Orthorhombic KLiTe from first principles

This crystal was built from NaLiTe (Pnma) by replacing Na by K.

r2SCAN: meta-GGA DFT (our DFT code), gave the structure
PBEsol: plane-wave DFT (our DFT code), relaxed for itself
PET-OMat-S: machine-learned potential, relaxed for itself
HISS: hybrid DFT (our DFT code), at the r2SCAN geometry

Computing times, on virtual CPUs of a shared Intel Xeon server
Method | k-points | One run
r2SCAN (our DFT code) | 3×5×3 | 83 s on 1 CPU
PBEsol (our DFT code) | 3×5×3 | 52 s on 1 CPU
r2SCAN+SOC (our DFT code) | 3×5×3 | 1.9 min on 2 CPUs
HISS (our DFT code) | 2×3×2 | 2.3 min on 1 CPU
HSE06 (VASP) | 2×3×2 | not given
PET-OMat-S | n/a | 1 s on 1 CPU
One run is the wall time to compute the 12-atom cell from scratch, at fixed geometry with those k-points, plus any analysis of its bands, orbitals and charges, which differs between methods.

Spin-orbit coupling is left out of the properties listed below, though the crystal holds Te. HISS is a doubly range-separated hybrid on PBE, with exact exchange only at middle range.

data_KLiTe
_symmetry_space_group_name_H-M 'Pnma'
_symmetry_Int_Tables_number 62
_cell_length_a 8.402
_cell_length_b 4.94
_cell_length_c 8.425
_cell_angle_alpha 90
_cell_angle_beta 90
_cell_angle_gamma 90
loop_
_atom_site_label
_atom_site_fract_x
_atom_site_fract_y
_atom_site_fract_z
Li1 0.1418 0.25 0.4267
K1 0.0044 0.75 0.1877
Te1 0.296 0.25 0.0995

Band gap (eV): r2SCAN gives 3.19, PBEsol gives 2.55, HISS gives 3.71
Formation energy (eV/atom): r2SCAN gives −1.240, PBEsol gives −1.047, PET-OMat-S gives −1.056
Volume per atom (Å³): r2SCAN gives 29.14, PBEsol gives 28.07, PET-OMat-S gives 29.56
Mean static permittivity: r2SCAN gives 9.2, PBEsol gives 9.4
Bulk modulus (GPa): PBEsol gives 22, PET-OMat-S gives 19
Harmonic-mean electron mass (m_e): r2SCAN gives 0.260, PBEsol gives 0.231
Harmonic-mean hole mass (m_e): r2SCAN gives 0.67, PBEsol gives 0.64
Mean electronic permittivity: r2SCAN gives 4.29, PBEsol gives 4.83

In r2SCAN the gap is direct; the valence edge is mainly Te p; the conduction edge is mainly K s and Te s.

A sample of this composition has been made, with a cell that fits P4/nmm (Hitzbleck et al., 1989).

At 0 K, r2SCAN finds no imaginary vibration at the zone centre.